Relaxed structures: SrAl4

Films of SrAl4 with (100) faces were cut to different thicknesses. Each has the bulk's composition, and bare surfaces. The in-plane lattice was held at the bulk's, and all atoms relaxed.

The (100) surface of SrAl4 (I4/mmm), 6.6 Å film, relaxed in r2SCAN (VASP):
15
Lattice="11.2241 0 0 0 4.4393 0 0 0 17.4062" pbc="T T F"
Al 1.329 2.22 6.33
Al 9.896 2.22 6.33
Al 2.77 0 6.534
Al 8.454 0 6.534
Sr 5.612 2.22 6.452
Sr 0 0 8.703
Al 4.3 0 8.703
Al 6.924 0 8.703
Al 2.664 2.22 8.703
Al 8.561 2.22 8.703
Al 2.77 0 10.872
Al 8.454 0 10.872
Sr 5.612 2.22 10.954
Al 1.329 2.22 11.077
Al 9.896 2.22 11.077

The (100) surface of SrAl4 (I4/mmm), 8.8 Å film, relaxed in r2SCAN (VASP):
20
Lattice="11.2241 0 0 0 4.4393 0 0 0 19.6093" pbc="T T F"
Al 1.331 2.22 6.332
Al 9.893 2.22 6.332
Sr 5.612 2.22 6.461
Al 2.754 0 6.556
Al 8.47 0 6.556
Al 2.756 2.22 8.645
Al 8.468 2.22 8.645
Sr 0 0 8.687
Al 4.302 0 8.692
Al 6.922 0 8.692
Al 1.31 2.22 10.917
Sr 5.612 2.22 10.923
Al 9.915 2.22 10.917
Al 2.856 0 10.964
Al 8.368 0 10.964
Sr 0 0 13.148
Al 2.858 2.22 13.053
Al 8.366 2.22 13.053
Al 4.281 0 13.278
Al 6.943 0 13.278

The (100) surface of SrAl4 (I4/mmm), 11.0 Å film, relaxed in r2SCAN (VASP):
25
Lattice="11.2241 0 0 0 4.4393 0 0 0 21.8124" pbc="T T F"
Al 1.339 2.22 6.335
Al 9.885 2.22 6.335
Al 2.764 0 6.533
Al 8.46 0 6.533
Sr 5.612 2.22 6.459
Sr 0 0 8.663
Al 4.305 0 8.665
Al 6.919 0 8.665
Al 2.744 2.22 8.651
Al 8.48 2.22 8.651
Al 2.802 0 10.906
Al 8.422 0 10.906
Al 1.313 2.22 10.906
Sr 5.612 2.22 10.906
Al 9.911 2.22 10.906
Sr 0 0 13.15
Al 4.305 0 13.147
Al 6.919 0 13.147
Al 2.744 2.22 13.162
Al 8.48 2.22 13.162
Al 2.764 0 15.28
Al 8.46 0 15.28
Sr 5.612 2.22 15.354
Al 1.339 2.22 15.478
Al 9.885 2.22 15.478

The (100) surface of SrAl4 (I4/mmm), 11.0 Å film, relaxed in PBEsol (GPAW):
25
Lattice="11.2123 0 0 0 4.4105 0 0 0 21.8124" pbc="T T F"
Al 1.329 2.205 6.356
Al 9.884 2.205 6.356
Al 2.783 0 6.54
Al 8.429 0 6.54
Sr 5.606 2.205 6.512
Sr 0 0 8.674
Al 4.308 0 8.685
Al 6.905 0 8.685
Al 2.739 2.205 8.663
Al 8.473 2.205 8.663
Al 2.796 0 10.906
Al 8.416 0 10.906
Al 1.298 2.205 10.906
Sr 5.606 2.205 10.906
Al 9.914 2.205 10.906
Sr 0 0 13.139
Al 4.308 0 13.127
Al 6.905 0 13.127
Al 2.739 2.205 13.149
Al 8.473 2.205 13.149
Al 2.783 0 15.272
Al 8.429 0 15.272
Sr 5.606 2.205 15.3
Al 1.329 2.205 15.456
Al 9.884 2.205 15.456

The (100) surface of SrAl4 (I4/mmm), 13.2 Å film, relaxed in r2SCAN (VASP):
30
Lattice="11.2241 0 0 0 4.4393 0 0 0 24.0155" pbc="T T F"
Al 1.338 2.22 6.337
Al 9.886 2.22 6.337
Sr 5.612 2.22 6.45
Al 2.774 0 6.531
Al 8.45 0 6.531
Al 2.749 2.22 8.638
Al 8.475 2.22 8.638
Sr 0 0 8.661
Al 4.304 0 8.664
Al 6.92 0 8.664
Al 2.808 0 10.91
Al 8.416 0 10.91
Al 1.307 2.22 10.889
Sr 5.612 2.22 10.892
Al 9.917 2.22 10.889
Sr 0 0 13.123
Al 4.305 0 13.127
Al 6.919 0 13.127
Al 2.804 2.22 13.105
Al 8.42 2.22 13.105
Al 2.863 0 15.377
Al 8.361 0 15.377
Al 1.308 2.22 15.352
Sr 5.612 2.22 15.355
Al 9.916 2.22 15.352
Al 2.838 2.22 17.484
Al 8.386 2.22 17.484
Sr 0 0 17.566
Al 4.274 0 17.679
Al 6.95 0 17.679

The (100) surface of SrAl4 (I4/mmm), 13.2 Å film, relaxed in PBEsol (GPAW):
30
Lattice="11.2123 0 0 0 4.4105 0 0 0 24.0155" pbc="T T F"
Al 1.332 2.205 6.358
Al 9.88 2.205 6.358
Al 2.79 0 6.545
Al 8.423 0 6.545
Sr 5.606 2.205 6.51
Sr 0 0 8.676
Al 4.306 0 8.69
Al 6.907 0 8.69
Al 2.742 2.205 8.655
Al 8.47 2.205 8.655
Al 2.802 0 10.915
Al 8.41 0 10.915
Al 1.296 2.205 10.895
Sr 5.606 2.205 10.903
Al 9.917 2.205 10.895
Sr 0 0 13.112
Al 4.311 0 13.121
Al 6.902 0 13.121
Al 2.804 2.205 13.101
Al 8.409 2.205 13.101
Al 1.3 2.205 15.326
Sr 5.606 2.205 15.339
Al 9.912 2.205 15.326
Al 2.864 0 15.36
Al 8.349 0 15.36
Sr 0 0 17.505
Al 2.816 2.205 17.47
Al 8.396 2.205 17.47
Al 4.274 0 17.658
Al 6.938 0 17.658
